Relaxed structures: SrF2

Films of SrF2 with (111) faces were cut to different thicknesses. Each has the bulk's composition, and bare surfaces. The in-plane lattice was held at the bulk's, and all atoms relaxed.

The (111) surface of SrF2 (Fm-3m), 6.8 Å film, relaxed in PBE (GPAW):
6
Lattice="4.1455 0 0 -2.0727 3.5901 0 0 0 18.0654" pbc="T T F"
F 0 0 6.528
Sr 2.073 1.197 7.353
F 0 2.393 8.223
F 2.073 1.197 9.843
Sr 0 2.393 10.712
F 0 0 11.538

The (111) surface of SrF2 (Fm-3m), 10.1 Å film, relaxed in PBE (GPAW):
9
Lattice="4.1455 0 0 -2.0727 3.5901 0 0 0 21.4424" pbc="T T F"
F 0 0 6.518
Sr 2.073 1.197 7.344
F 0 2.393 8.201
F 2.073 1.197 9.862
Sr 0 2.393 10.721
F 0 0 11.58
F 0 2.393 13.241
Sr 0 0 14.098
F 2.073 1.197 14.924

The (111) surface of SrF2 (Fm-3m), 13.5 Å film, relaxed in PBE (GPAW):
12
Lattice="4.1455 0 0 -2.0727 3.5901 0 0 0 24.8194" pbc="T T F"
F 0 0 6.513
Sr 2.073 1.197 7.336
F 0 2.393 8.19
F 2.073 1.197 9.852
Sr 0 2.393 10.711
F 0 0 11.561
F 0 2.393 13.258
Sr 0 0 14.108
F 2.073 1.197 14.967
F 0 0 16.629
Sr 2.073 1.197 17.484
F 0 2.393 18.306

The (111) surface of SrF2 (Fm-3m), 16.9 Å film, relaxed in PBE (GPAW):
15
Lattice="4.1455 0 0 -2.0727 3.5901 0 0 0 28.1963" pbc="T T F"
F 0 0 6.507
Sr 2.073 1.197 7.333
F 0 2.393 8.191
F 2.073 1.197 9.849
Sr 0 2.393 10.708
F 0 0 11.56
F 0 2.393 13.248
Sr 0 0 14.098
F 2.073 1.197 14.948
F 0 0 16.637
Sr 2.073 1.197 17.488
F 0 2.393 18.347
F 2.073 1.197 20.006
Sr 0 2.393 20.863
F 0 0 21.689
